Relaxed structures: IrRh2Co3

Shear strain was applied to IrRh2Co3 between [010] and [001]. The strain is the decrease of the right angle between them, in hundredths of a radian. Indices refer to the conventional cell of the ordered crystal (Cm). Only the atoms relaxed in the strained cells.

IrRh2Co3 (Cm), +2.25% shear strain between [010] and [001], spin-polarized, relaxed in PBEsol (VASP):
6
Lattice="-2.6283 -0.0295 0 1.3005 -1.1957 4.5387 0.069 6.1302 0.0009" pbc="T T T"
Co -1.261 4.811 0.262
Ir 0.042 2.895 1.246
Rh -0.007 0.375 1.713
Rh -1.261 4.528 2.853
Co -1.294 2.005 3.295
Co 0.004 0.1 4.25

IrRh2Co3 (Cm), +4.5% shear strain between [010] and [001], spin-polarized, relaxed in PBEsol (VASP):
6
Lattice="-2.6283 -0.0591 0 1.2869 -1.1809 4.5387 0.138 6.1302 0.0009" pbc="T T T"
Co -1.208 4.798 0.263
Ir 0.085 2.894 1.246
Rh -0.014 0.375 1.713
Rh -1.208 4.512 2.852
Co -1.273 1.992 3.296
Co 0.008 0.099 4.249

IrRh2Co3 (Cm), +6.75% shear strain between [010] and [001], spin-polarized, relaxed in PBEsol (VASP):
6
Lattice="-2.6283 -0.0886 0 1.2732 -1.1661 4.5388 0.207 6.1302 0.0009" pbc="T T T"
Co -1.154 4.786 0.263
Ir 0.129 2.893 1.245
Rh -0.022 0.376 1.713
Rh -1.155 4.495 2.851
Co -1.252 1.98 3.299
Co 0.011 0.096 4.247
